Relaxed structures: ZnBi2O6

Biaxial strain was applied to ZnBi2O6 in the (001) plane. Positive strain is tensile. The atoms and the rest of the lattice relaxed, so that the only stress is the imposed one.

ZnBi2O6 (P42/mnm), relaxed in PBE (VASP):
{"group": "P4_2/mnm", "cell": {"a": 4.939, "c": 9.932}, "sites": [["Bi", "4e", 0, 0, 0.3326], ["O", "4f", 0.197, 0.803, 0.5], ["O", "8j", 0.1918, 0.8082, 0.1647], ["Zn", "2a", 0, 0, 0]]}

ZnBi2O6 (P42/mnm), relaxed in LAK (VASP):
{"group": "P4_2/mnm", "cell": {"a": 4.901, "c": 9.908}, "sites": [["Bi", "4e", 0, 0, 0.333], ["O", "4f", 0.197, 0.803, 0.5], ["O", "8j", 0.1922, 0.8078, 0.1654], ["Zn", "2a", 0, 0, 0]]}

ZnBi2O6 (P42/mnm), +1% biaxial strain in the (001) plane, relaxed in PBE (VASP):
{"group": "P4_2/mnm", "cell": {"a": 4.989, "c": 9.857}, "sites": [["Bi", "4e", 0, 0, 0.3318], ["O", "4f", 0.1959, 0.8041, 0.5], ["O", "8j", 0.1921, 0.8079, 0.1644], ["Zn", "2a", 0, 0, 0]]}

ZnBi2O6 (P42/mnm), +1% biaxial strain in the (001) plane, relaxed in LAK (VASP):
{"group": "P4_2/mnm", "cell": {"a": 4.95, "c": 9.827}, "sites": [["Bi", "4e", 0, 0, 0.3322], ["O", "4f", 0.196, 0.804, 0.5], ["O", "8j", 0.1926, 0.8074, 0.1651], ["Zn", "2a", 0, 0, 0]]}

ZnBi2O6 (P42/mnm), +2% biaxial strain in the (001) plane, relaxed in PBE (VASP):
{"group": "P4_2/mnm", "cell": {"a": 5.038, "c": 9.789}, "sites": [["Bi", "4e", 0, 0, 0.3311], ["O", "4f", 0.1947, 0.8053, 0.5], ["O", "8j", 0.1922, 0.8078, 0.1641], ["Zn", "2a", 0, 0, 0]]}

ZnBi2O6 (P42/mnm), +2% biaxial strain in the (001) plane, relaxed in LAK (VASP):
{"group": "P4_2/mnm", "cell": {"a": 4.999, "c": 9.756}, "sites": [["Bi", "4e", 0, 0, 0.3314], ["O", "4f", 0.1948, 0.8052, 0.5], ["O", "8j", 0.1928, 0.8072, 0.1648], ["Zn", "2a", 0, 0, 0]]}

ZnBi2O6 (P42/mnm), +3% biaxial strain in the (001) plane, relaxed in PBE (VASP):
{"group": "P4_2/mnm", "cell": {"a": 5.088, "c": 9.728}, "sites": [["Bi", "4e", 0, 0, 0.3304], ["O", "4f", 0.1933, 0.8067, 0.5], ["O", "8j", 0.1922, 0.8078, 0.1639], ["Zn", "2a", 0, 0, 0]]}

ZnBi2O6 (P42/mnm), +3% biaxial strain in the (001) plane, relaxed in LAK (VASP):
{"group": "P4_2/mnm", "cell": {"a": 5.048, "c": 9.697}, "sites": [["Bi", "4e", 0, 0, 0.3307], ["O", "4f", 0.1935, 0.8065, 0.5], ["O", "8j", 0.1928, 0.8072, 0.1645], ["Zn", "2a", 0, 0, 0]]}

ZnBi2O6 (P42/mnm), +3% biaxial strain in the (001) plane, other dimensions held, relaxed in PBE (VASP):
{"group": "P4_2/mnm", "cell": {"a": 5.088, "c": 9.932}, "sites": [["Bi", "4e", 0, 0, 0.3311], ["O", "4f", 0.1928, 0.8072, 0.5], ["O", "8j", 0.1914, 0.8086, 0.1649], ["Zn", "2a", 0, 0, 0]]}

ZnBi2O6 (P42/mnm), +3% biaxial strain in the (001) plane, other dimensions held, relaxed in LAK (VASP):
{"group": "P4_2/mnm", "cell": {"a": 5.048, "c": 9.908}, "sites": [["Bi", "4e", 0, 0, 0.3314], ["O", "4f", 0.193, 0.807, 0.5], ["O", "8j", 0.192, 0.808, 0.1655], ["Zn", "2a", 0, 0, 0]]}
